Relaxed structures from a DFT study of Ba on In's site in InP (F-43m)

They can include metastable forms and reference structures, such as a clean host or a free molecule. Learned potentials proposed many of the starting structures, and made any amorphous part.

A periodic cell (BaIn26P27, charge +1), relaxed in r2SCAN+rVV10:
54
Lattice="-8.8286 0 8.8286 0 8.8286 8.8286 -8.8286 8.8286 0" pbc="T T T"
In -5.608 5.609 0.16
In -2.977 2.993 0.599
In -11.68 8.76 2.991
In -8.755 11.672 2.951
In -5.948 2.899 3.233
In -2.888 5.965 3.212
P -7.348 7.34 4.386
P -10.289 10.303 4.46
P -4.397 4.412 4.563
In -8.952 3.279 5.821
In -11.691 5.912 5.779
In -3.269 8.957 5.765
In -5.907 5.929 5.941
In -8.807 8.811 5.871
In -14.583 8.719 5.989
In -11.733 11.755 5.985
In -8.699 14.593 5.951
P -10.289 7.335 7.348
P -7.337 10.292 7.346
P -7.387 4.462 7.418
P -4.428 7.41 7.406
P -13.209 10.281 7.442
P -10.256 13.234 7.431
In -8.836 5.947 8.889
In -11.72 8.796 8.86
In -5.903 8.873 8.878
In -14.761 11.74 8.867
In -8.786 11.738 8.856
In -11.745 14.751 8.87
P -16.333 10.237 10.137
P -13.28 13.272 10.24
P -10.275 16.301 10.202
P -10.259 10.271 10.336
P -13.119 7.272 10.363
P -7.378 7.418 10.375
P -7.262 13.112 10.375
P -10.223 4.542 10.529
P -4.521 10.238 10.547
In -14.857 8.761 11.557
In -8.766 14.829 11.576
In -5.876 5.897 11.745
In -11.796 11.793 11.666
In -8.827 8.873 11.899
P -13.4 10.303 12.966
P -10.299 13.367 12.99
P -16.161 13.218 13.184
P -13.223 16.165 13.217
P -10.242 7.463 13.518
P -7.454 10.265 13.558
In -14.751 11.699 14.6
P -11.209 11.202 15.843
P -12.808 12.792 15.931
P -15.757 15.763 16.196
Ba -9.099 8.967 16.614

A periodic cell (BaIn63P64, charge +1), relaxed in r2SCAN+rVV10:
128
Lattice="-11.7714 0 11.7714 0 11.7714 11.7714 -11.7714 11.7714 0" pbc="T T T"
In -5.772 5.771 0.099
In -2.976 2.981 0.561
In -5.938 2.903 3.102
In -2.91 5.938 3.104
P -7.322 7.316 4.402
P -10.281 10.276 4.366
P -13.228 13.223 4.412
P -4.405 4.399 4.474
In -8.815 8.811 5.842
In -5.883 5.879 5.928
In -17.632 11.74 5.905
In -11.745 11.74 5.852
In -14.685 14.679 5.907
In -11.747 17.623 5.903
In -8.895 2.915 6.003
In -2.917 8.89 6.006
P -10.28 7.342 7.319
P -13.225 10.279 7.33
P -7.347 10.276 7.318
P -10.284 13.219 7.329
P -7.362 4.398 7.394
P -4.404 7.357 7.395
P -16.175 13.221 7.368
P -13.227 16.168 7.369
In -11.886 3.252 8.696
In -3.257 11.882 8.683
In -8.836 5.887 8.835
In -17.619 8.809 8.814
In -11.748 8.816 8.791
In -5.89 8.836 8.835
In -14.69 11.746 8.813
In -8.821 11.743 8.79
In -17.651 14.688 8.844
In -11.751 14.683 8.812
In -14.689 17.65 8.844
In -8.816 17.616 8.814
P -10.317 4.404 10.321
P -13.232 7.334 10.256
P -7.369 7.367 10.3
P -16.163 10.277 10.289
P -10.288 10.282 10.277
P -4.404 10.316 10.318
P -19.13 13.225 10.31
P -13.227 13.221 10.287
P -7.34 13.225 10.256
P -16.172 16.17 10.291
P -10.283 16.157 10.288
P -13.225 19.128 10.312
In -5.884 5.878 11.735
In -14.674 8.818 11.739
In -8.822 14.67 11.737
In -11.772 5.905 11.767
In -8.835 8.834 11.781
In -17.645 11.745 11.756
In -11.757 11.753 11.751
In -5.903 11.772 11.766
In -20.622 14.657 11.822
In -14.701 14.697 11.754
In -11.748 17.641 11.759
In -8.637 20.406 11.768
In -14.667 20.611 11.824
P -22.163 13.177 13.149
P -16.084 7.3 13.244
P -19.078 10.24 13.23
P -13.222 10.279 13.229
P -16.175 13.225 13.22
P -10.284 13.218 13.229
P -7.3 16.074 13.24
P -19.14 16.195 13.197
P -13.23 16.172 13.221
P -16.205 19.131 13.2
P -10.241 19.071 13.229
P -13.196 22.144 13.171
P -10.314 7.369 13.256
P -7.37 10.311 13.254
P -13.148 4.511 13.425
P -4.505 13.145 13.423
In -20.662 11.745 14.584
In -17.679 14.704 14.65
In -11.746 20.65 14.59
In -8.828 5.877 14.691
In -17.617 8.776 14.699
In -11.768 8.842 14.746
In -5.884 8.823 14.692
In -14.708 11.753 14.682
In -8.844 11.765 14.744
In -23.43 14.642 14.748
In -11.757 14.704 14.682
In -8.774 17.61 14.695
In -14.708 17.674 14.653
In -14.653 23.425 14.76
P -19.184 13.213 16.06
P -16.212 16.205 16.092
P -13.219 19.175 16.067
P -16.136 10.242 16.162
P -10.318 10.316 16.236
P -13.223 13.218 16.151
P -10.246 16.131 16.159
P -22.042 16.185 16.193
P -19.142 19.135 16.152
P -16.196 22.033 16.2
P -13.209 7.423 16.3
P -7.429 13.205 16.3
In -17.755 11.69 17.476
In -14.732 14.728 17.515
In -11.693 17.749 17.478
In -20.583 14.667 17.61
In -17.661 17.657 17.593
In -14.672 20.578 17.613
In -11.796 11.797 17.708
In -20.593 20.588 17.655
P -16.336 13.262 18.857
P -13.262 16.322 18.861
P -19.139 16.189 19.06
P -22.048 19.098 19.116
P -16.194 19.132 19.061
P -19.106 22.041 19.119
P -13.236 10.403 19.301
P -10.409 13.237 19.305
In -17.715 14.659 20.459
In -14.663 17.706 20.459
In -23.45 20.557 20.642
In -20.56 23.453 20.641
P -14.213 14.208 21.692
P -15.809 15.8 21.783
P -18.93 18.923 22.032
P -21.836 21.84 22.093
Ba -12.142 12.09 22.656

A periodic cell (BaIn26P27, atomic moments summing to 0.5 μB), relaxed in r2SCAN+rVV10:
54
Lattice="-8.8286 0 8.8286 0 8.8286 8.8286 -8.8286 8.8286 0" pbc="T T T"
Ba -8.87 8.487 0.886
P -10.299 10.293 4.242
P -4.441 4.457 4.314
P -7.431 7.411 4.274
In -2.94 2.962 5.73
In -5.939 5.939 5.754
In -8.879 8.862 5.811
P -13.223 10.346 7.249
P -10.309 13.249 7.24
P -7.374 4.476 7.277
P -10.329 7.393 7.308
P -4.487 7.404 7.261
P -7.415 10.32 7.307
In -3.047 5.845 8.611
In -5.806 3.067 8.678
In -8.846 5.928 8.776
In -5.945 8.85 8.784
In -11.801 8.886 8.774
In -8.888 11.802 8.784
P -10.329 4.467 10.246
P -4.476 10.324 10.249
P -13.275 7.415 10.251
P -7.39 7.381 10.278
P -10.334 10.33 10.276
P -13.241 13.278 10.287
P -7.428 13.292 10.253
P -15.88 10.657 10.428
P -10.961 15.569 10.765
In -8.797 3.087 11.724
In -5.921 5.91 11.748
In -11.779 5.965 11.712
In -5.949 11.807 11.719
In -3.171 8.832 11.828
In -14.61 8.948 11.79
In -8.859 8.866 11.759
In -11.805 11.785 11.772
In -8.918 14.494 11.935
P -10.328 7.402 13.234
P -7.392 10.333 13.231
P -13.203 10.333 13.326
P -16.201 13.298 13.263
P -13.361 16.182 13.328
P -10.357 13.099 13.413
In -8.802 5.981 14.696
In -5.98 8.856 14.745
In -14.74 11.816 14.714
In -11.832 14.711 14.74
In -11.692 8.913 14.787
In -8.861 11.647 14.853
P -13.272 13.234 16.229
P -16.236 16.249 16.188
P -10.214 10.19 16.371
In -11.748 11.75 17.607
In -14.754 14.776 17.583

A periodic cell (BaIn26P27, atomic moments summing to 0.5 μB), relaxed in r2SCAN+rVV10:
54
Lattice="-8.8286 0 8.8286 0 8.8286 8.8286 -8.8286 8.8286 0" pbc="T T T"
In -5.768 2.958 2.914
In -8.683 5.801 3.038
In -11.84 8.844 3.115
P -4.341 4.448 4.409
P -7.303 7.377 4.44
P -10.254 10.312 4.438
In -8.685 3.009 5.817
In -11.742 5.876 5.897
In -5.791 5.924 5.895
In -14.694 8.843 5.911
In -8.8 8.832 5.91
In -11.721 11.808 5.899
P -7.291 4.459 7.351
P -10.285 7.366 7.362
P -4.304 7.39 7.39
P -13.213 10.327 7.351
P -7.32 10.308 7.375
P -10.257 13.286 7.391
In -6.018 2.804 8.82
In -11.76 3.069 8.773
In -8.791 5.913 8.817
In -14.711 5.959 8.774
Ba -0.883 8.4 8.783
In -5.832 8.849 8.839
In -11.763 8.851 8.826
In -8.798 11.785 8.851
In -11.967 14.47 8.867
P -16.402 10.193 10.162
P -10.277 4.463 10.29
P -13.246 7.392 10.289
P -7.317 7.38 10.296
P -10.278 10.312 10.302
P -4.285 10.293 10.27
P -13.412 13.066 10.335
P -7.276 13.243 10.285
P -10.816 15.566 10.913
In -14.825 8.889 11.646
In -8.804 2.93 11.709
In -11.742 5.952 11.748
In -8.784 8.87 11.769
In -11.768 11.76 11.783
In -14.734 14.704 11.785
P -10.276 7.406 13.236
P -13.353 10.312 13.152
P -7.257 10.323 13.2
P -16.218 13.226 13.225
P -10.288 13.214 13.255
P -13.295 16.146 13.315
In -11.826 8.928 14.572
In -8.767 5.929 14.689
In -14.723 11.795 14.698
P -10.467 10.62 15.87
P -16.151 16.226 16.144
P -13.284 13.283 16.162

A periodic cell (BaIn26P27, atomic moments summing to 0.5 μB), relaxed in r2SCAN+rVV10:
54
Lattice="-8.8286 0 8.8286 0 8.8286 8.8286 -8.8286 8.8286 0" pbc="T T T"
In -6.022 5.99 0.05
In -6.117 8.833 2.794
In -5.7 2.926 2.937
In -11.689 8.755 3.067
In -8.776 5.673 3.186
P -4.312 4.429 4.458
P -7.323 7.312 4.482
P -10.235 10.308 4.461
In -8.462 2.933 5.931
In -5.733 5.952 5.934
In -8.789 8.82 5.931
In -11.689 11.785 5.949
In -5.95 11.816 5.883
In -11.797 5.885 5.962
In -14.638 8.773 5.971
P -7.211 4.497 7.428
P -10.291 7.361 7.392
P -4.244 7.419 7.424
P -13.203 10.32 7.397
P -7.322 10.297 7.408
P -10.233 13.266 7.423
Ba -0.949 8.891 8.469
In -11.843 3.176 8.782
In -8.788 5.927 8.853
In -11.77 8.837 8.873
In -5.802 8.865 8.859
In -14.74 11.693 8.911
In -8.784 11.777 8.895
In -11.757 14.615 8.971
P -16.391 10.256 10.13
P -10.282 4.467 10.313
P -13.282 7.383 10.326
P -7.306 7.398 10.322
P -10.288 10.308 10.346
P -4.207 10.269 10.284
P -13.304 13.199 10.346
P -7.295 13.194 10.402
P -10.342 15.857 10.664
In -17.627 11.752 11.728
In -11.752 5.954 11.782
In -8.787 8.869 11.807
In -11.815 11.754 11.793
In -14.72 14.727 11.815
P -13.493 10.327 13.087
P -7.175 10.256 13.224
P -16.248 13.266 13.227
P -10.281 7.414 13.282
P -13.23 16.165 13.291
P -10.365 13.022 13.487
In -11.952 8.939 14.461
In -17.595 14.763 14.759
P -10.801 11.085 15.416
P -13.417 13.355 16.215
P -16.214 16.286 16.209

A periodic cell (BaIn26P27, charge +1), relaxed in HSE06:
54
Lattice="-8.8286 0 8.8286 0 8.8286 8.8286 -8.8286 8.8286 0" pbc="T T T"
In -5.967 3.211 2.894
In -2.97 0.634 2.964
In -8.949 5.818 3.271
P -4.405 4.546 4.405
P -7.385 7.425 4.433
P -10.217 10.537 4.54
In -5.594 0.115 5.602
In -11.682 5.764 5.918
In -5.907 5.947 5.902
In -8.845 8.877 5.921
In -8.749 2.735 6.016
In -2.892 3.216 5.966
P -7.336 4.387 7.338
P -10.284 7.339 7.338
P -13.125 10.35 7.269
P -4.436 7.426 7.382
P -7.396 10.385 7.391
P -10.257 13.541 7.482
In -11.658 2.94 8.742
In -14.586 5.964 8.711
In -6.012 2.74 8.753
In -8.808 5.863 8.808
In -11.733 8.852 8.791
In -5.929 8.877 8.837
In -8.855 11.89 8.851
In -3.272 5.825 8.95
Ba -9.038 16.535 9.047
P -16.346 10.144 10.179
P -4.546 10.534 10.214
P -10.291 4.433 10.291
P -7.335 7.339 10.286
P -13.225 7.422 10.274
P -10.266 10.322 10.271
P -13.372 12.984 10.28
P -7.477 13.533 10.258
P -11.196 15.903 11.202
In -8.74 2.946 11.659
In -5.914 5.767 11.682
In -11.737 5.971 11.737
In -14.764 8.907 11.704
In -8.788 8.851 11.734
In -11.785 11.684 11.789
P -12.834 15.923 12.838
P -7.263 10.345 13.131
P -10.274 7.424 13.226
P -16.168 13.193 13.211
P -13.261 10.233 13.263
P -10.275 12.982 13.379
In -8.709 5.97 14.586
In -14.701 11.752 14.699
In -11.706 8.907 14.766
P -15.792 16.205 15.795
P -13.209 13.188 16.169
P -10.176 10.138 16.35

A periodic cell (BaIn26P27, net moment 1 μB), relaxed in HSE06:
54
Lattice="-8.8286 0 8.8286 0 8.8286 8.8286 -8.8286 8.8286 0" pbc="T T T"
In -5.902 3.085 2.916
In -3.001 0.22 2.999
In -8.865 5.799 3.155
P -4.405 4.511 4.404
P -7.371 7.41 4.415
P -10.278 10.413 4.446
In -5.78 0.167 5.783
In -2.916 3.089 5.901
In -11.762 5.906 5.885
In -5.899 5.944 5.893
In -8.844 8.882 5.89
In -8.837 2.865 5.998
P -10.295 7.387 7.349
P -13.198 10.395 7.348
P -7.355 4.436 7.353
P -4.42 7.411 7.365
P -7.367 10.355 7.364
P -10.264 13.402 7.389
In -11.666 2.912 8.79
In -5.99 2.877 8.837
In -14.545 5.861 8.773
In -8.822 5.914 8.82
In -11.756 8.883 8.802
In -5.896 8.881 8.837
In -8.831 11.847 8.825
In -3.153 5.81 8.861
Ba -8.883 16.681 8.927
P -16.301 10.21 10.193
P -10.292 4.449 10.292
P -13.232 7.42 10.282
P -7.349 7.387 10.295
P -10.285 10.349 10.286
P -4.449 10.409 10.276
P -13.354 13.133 10.32
P -7.389 13.395 10.264
P -10.864 15.778 10.866
In -8.789 2.922 11.672
In -11.748 5.961 11.746
In -14.757 8.924 11.72
In -5.884 5.911 11.762
In -8.804 8.883 11.754
In -11.787 11.768 11.786
P -10.284 7.422 13.232
P -13.245 10.277 13.248
P -7.346 10.39 13.201
P -16.161 13.181 13.158
P -13.208 16.21 13.213
P -10.317 13.126 13.362
In -8.773 5.87 14.547
In -14.699 11.784 14.697
In -11.72 8.924 14.76
P -15.761 15.946 15.764
P -13.154 13.173 16.165
P -10.185 10.191 16.315

A periodic cell (BaIn26P27, charge -1), relaxed in HSE06:
54
Lattice="-8.8286 0 8.8286 0 8.8286 8.8286 -8.8286 8.8286 0" pbc="T T T"
In -5.876 3.003 2.918
In -2.981 0.077 2.977
In -8.818 5.775 3.074
P -4.396 4.472 4.385
P -7.348 7.398 4.38
P -10.269 10.364 4.387
In -5.874 0.053 5.868
In -2.924 3.004 5.86
In -5.883 5.928 5.866
In -8.826 8.868 5.861
In -8.831 2.879 5.969
P -7.346 4.441 7.337
P -10.292 7.388 7.331
P -4.398 7.393 7.335
P -7.342 10.334 7.337
P -13.229 10.357 7.328
P -10.262 13.307 7.323
In -14.629 5.896 8.745
In -5.942 2.915 8.819
In -11.712 2.958 8.774
In -3.048 5.808 8.797
In -8.811 5.924 8.807
In -11.763 8.88 8.793
In -5.869 8.864 8.82
In -8.817 11.819 8.808
Ba -9.077 17.007 9.205
P -10.287 4.456 10.281
P -13.239 7.405 10.269
P -7.332 7.384 10.291
P -16.206 10.334 10.283
P -10.283 10.338 10.28
P -4.4 10.359 10.272
P -13.309 13.17 10.263
P -7.337 13.311 10.259
P -10.972 15.521 10.97
In -8.773 2.989 11.722
In -11.75 5.954 11.736
In -14.706 8.928 11.735
In -8.801 8.875 11.756
In -11.765 11.813 11.76
In -14.647 14.753 11.752
P -10.28 7.402 13.227
P -13.217 10.316 13.237
P -7.338 10.352 13.227
P -16.139 13.254 13.184
P -10.277 13.144 13.338
P -13.257 16.262 13.264
In -8.76 5.902 14.622
In -11.722 8.916 14.726
In -14.691 11.806 14.687
In -11.758 14.748 14.658
P -16.031 16.086 16.017
P -13.177 13.236 16.148
P -10.25 10.268 16.258

A periodic cell (BaIn26P27, charge +1), relaxed in DD-RSH-CAM:
54
Lattice="-8.8286 0 8.8286 0 8.8286 8.8286 -8.8286 8.8286 0" pbc="T T T"
In -5.973 3.219 2.889
In -2.972 0.647 2.967
In -8.955 5.816 3.279
P -4.404 4.545 4.404
P -7.386 7.429 4.428
P -10.211 10.544 4.546
In -5.573 0.111 5.581
In -11.685 5.763 5.92
In -5.904 5.952 5.898
In -8.845 8.876 5.922
In -8.742 2.723 6.024
In -2.887 3.225 5.972
P -7.333 4.39 7.334
P -10.284 7.337 7.338
P -13.122 10.351 7.264
P -4.434 7.429 7.382
P -7.397 10.386 7.392
P -10.255 13.555 7.487
In -6.019 2.73 8.745
In -11.651 2.935 8.741
In -14.585 5.969 8.708
In -8.809 5.859 8.808
In -11.731 8.854 8.789
In -5.93 8.875 8.838
In -8.854 11.894 8.851
In -3.281 5.823 8.956
Ba -9.041 16.5 9.051
P -16.373 10.129 10.154
P -4.553 10.541 10.208
P -10.295 4.435 10.295
P -7.336 7.336 10.285
P -13.226 7.427 10.274
P -10.265 10.324 10.27
P -13.382 12.973 10.282
P -7.482 13.547 10.256
P -11.195 15.907 11.202
In -8.739 2.942 11.653
In -11.74 5.975 11.739
In -14.774 8.915 11.693
In -8.787 8.852 11.733
In -14.744 14.595 11.685
In -11.786 11.681 11.791
P -12.831 15.927 12.835
P -7.258 10.345 13.13
P -10.275 7.428 13.227
P -16.169 13.189 13.213
P -13.261 10.226 13.263
P -10.276 12.971 13.39
In -8.706 5.975 14.586
In -14.7 11.747 14.698
In -11.696 8.913 14.776
P -15.793 16.226 15.797
P -13.21 13.183 16.171
P -10.151 10.121 16.377

A periodic cell (BaIn26P27, net moment 1 μB), relaxed in DD-RSH-CAM:
54
Lattice="-8.8286 0 8.8286 0 8.8286 8.8286 -8.8286 8.8286 0" pbc="T T T"
In -5.905 3.089 2.913
In -2.998 0.227 2.995
In -8.864 5.798 3.158
P -4.405 4.511 4.404
P -7.368 7.414 4.412
P -10.274 10.417 4.447
In -5.781 0.173 5.783
In -2.912 3.093 5.904
In -11.764 5.908 5.882
In -5.899 5.946 5.892
In -8.843 8.881 5.89
In -8.838 2.858 6.006
P -10.295 7.386 7.349
P -13.196 10.399 7.35
P -7.354 4.436 7.352
P -4.418 7.415 7.361
P -7.368 10.355 7.364
P -10.26 13.41 7.392
In -11.66 2.907 8.788
In -5.998 2.871 8.837
In -14.542 5.861 8.774
In -8.822 5.913 8.82
In -11.756 8.883 8.802
In -5.896 8.88 8.837
In -8.831 11.847 8.825
In -3.156 5.811 8.86
Ba -8.885 16.663 8.93
P -16.321 10.193 10.174
P -10.293 4.448 10.293
P -13.234 7.424 10.284
P -7.349 7.386 10.295
P -10.286 10.35 10.286
P -4.451 10.414 10.273
P -13.359 13.129 10.319
P -7.392 13.402 10.261
P -10.867 15.773 10.869
In -8.786 2.917 11.665
In -11.749 5.962 11.746
In -14.763 8.931 11.713
In -5.88 5.913 11.764
In -8.804 8.882 11.754
In -11.787 11.769 11.787
P -10.287 7.426 13.233
P -13.245 10.274 13.248
P -7.349 10.395 13.199
P -16.161 13.179 13.155
P -13.207 16.219 13.212
P -10.317 13.121 13.367
In -8.775 5.871 14.544
In -14.698 11.783 14.696
In -11.713 8.931 14.767
P -15.762 15.947 15.765
P -13.15 13.17 16.164
P -10.166 10.174 16.336

A periodic cell (BaIn26P27, charge -1), relaxed in DD-RSH-CAM:
54
Lattice="-8.8286 0 8.8286 0 8.8286 8.8286 -8.8286 8.8286 0" pbc="T T T"
In -5.872 3.019 2.91
In -2.97 0.081 2.969
In -8.826 5.752 3.096
P -4.389 4.484 4.38
P -7.355 7.4 4.37
P -10.265 10.374 4.382
In -5.866 0.072 5.862
In -2.915 3.02 5.858
In -5.879 5.938 5.859
In -8.826 8.872 5.856
In -8.826 2.86 5.993
P -7.344 4.449 7.332
P -10.289 7.391 7.327
P -4.392 7.395 7.338
P -7.343 10.335 7.339
P -13.223 10.371 7.325
P -10.253 13.327 7.324
In -14.625 5.909 8.732
In -5.963 2.9 8.814
In -11.695 2.953 8.77
In -3.07 5.788 8.803
In -8.808 5.93 8.806
In -11.76 8.887 8.787
In -5.863 8.87 8.82
In -8.816 11.826 8.806
Ba -9.079 16.922 9.22
P -16.25 10.299 10.243
P -10.287 4.465 10.279
P -13.24 7.417 10.262
P -7.326 7.388 10.29
P -10.28 10.342 10.277
P -4.394 10.368 10.27
P -13.332 13.147 10.269
P -7.339 13.329 10.251
P -11.018 15.473 11.014
In -8.769 2.986 11.705
In -11.747 5.971 11.732
In -14.722 8.939 11.717
In -8.794 8.883 11.754
In -11.77 11.805 11.764
In -14.647 14.756 11.757
P -10.276 7.415 13.227
P -13.222 10.305 13.239
P -7.335 10.367 13.222
P -16.14 13.25 13.179
P -13.255 16.272 13.265
P -10.283 13.118 13.363
In -8.749 5.917 14.616
In -11.709 8.926 14.74
In -14.691 11.805 14.687
In -11.762 14.749 14.661
P -16.031 16.114 16.017
P -13.173 13.23 16.151
P -10.215 10.229 16.302

A periodic cell (BaIn26P27, charge -1), relaxed in r2SCAN+rVV10:
54
Lattice="-8.8286 0 8.8286 0 8.8286 8.8286 -8.8286 8.8286 0" pbc="T T T"
In -5.876 3.003 2.918
In -2.981 0.077 2.977
In -8.818 5.775 3.074
P -4.396 4.472 4.385
P -7.348 7.398 4.38
P -10.269 10.364 4.387
In -5.874 0.053 5.868
In -2.924 3.004 5.86
In -5.883 5.928 5.866
In -8.826 8.868 5.861
In -8.831 2.879 5.969
P -7.346 4.441 7.337
P -10.292 7.388 7.331
P -4.398 7.393 7.335
P -7.342 10.334 7.337
P -13.229 10.357 7.328
P -10.262 13.307 7.323
In -14.629 5.896 8.745
In -5.942 2.915 8.819
In -11.712 2.958 8.774
In -3.048 5.808 8.797
In -8.811 5.924 8.807
In -11.763 8.88 8.793
In -5.869 8.864 8.82
In -8.817 11.819 8.808
Ba -9.077 17.007 9.205
P -10.287 4.456 10.281
P -13.239 7.405 10.269
P -7.332 7.384 10.291
P -16.206 10.334 10.283
P -10.283 10.338 10.28
P -4.4 10.359 10.272
P -13.309 13.17 10.263
P -7.337 13.311 10.259
P -10.972 15.521 10.97
In -8.773 2.989 11.722
In -11.75 5.954 11.736
In -14.706 8.928 11.735
In -8.801 8.875 11.756
In -11.765 11.813 11.76
In -14.647 14.753 11.752
P -10.28 7.402 13.227
P -13.217 10.316 13.237
P -7.338 10.352 13.227
P -16.139 13.254 13.184
P -10.277 13.144 13.338
P -13.257 16.262 13.264
In -8.76 5.902 14.622
In -11.722 8.916 14.726
In -14.691 11.806 14.687
In -11.758 14.748 14.658
P -16.031 16.086 16.017
P -13.177 13.236 16.148
P -10.25 10.268 16.258
